Relaxed structures: HfGeTi2O8

In HfGeTi2O8, every Ge atom was replaced by V, Mo or Ru. Each began in the structure of HfGeTi2O8, and the atoms and the lattice relaxed within its symmetry.

HfMoTi2O8 (P422), unstable to distortion according to a learned potential, relaxed in PBE (Quantum ESPRESSO):
{"group": "P422", "cell": {"a": 5.037, "c": 4.866}, "sites": [["Hf", "1a", 0, 0, 0], ["Mo", "1c", 0.5, 0.5, 0], ["O", "8p", 0.2006, 0.305, 0.2413], ["Ti", "2f", 0, 0.5, 0.5]]}

HfRuTi2O8 (P422), held on the lattice of HfGeTi2O8, relaxed in PBE (Quantum ESPRESSO):
{"group": "P422", "cell": {"a": 5.0, "c": 4.871}, "sites": [["Hf", "1a", 0, 0, 0], ["O", "8p", 0.2121, 0.294, 0.2475], ["Ru", "1c", 0.5, 0.5, 0], ["Ti", "2f", 0, 0.5, 0.5]]}
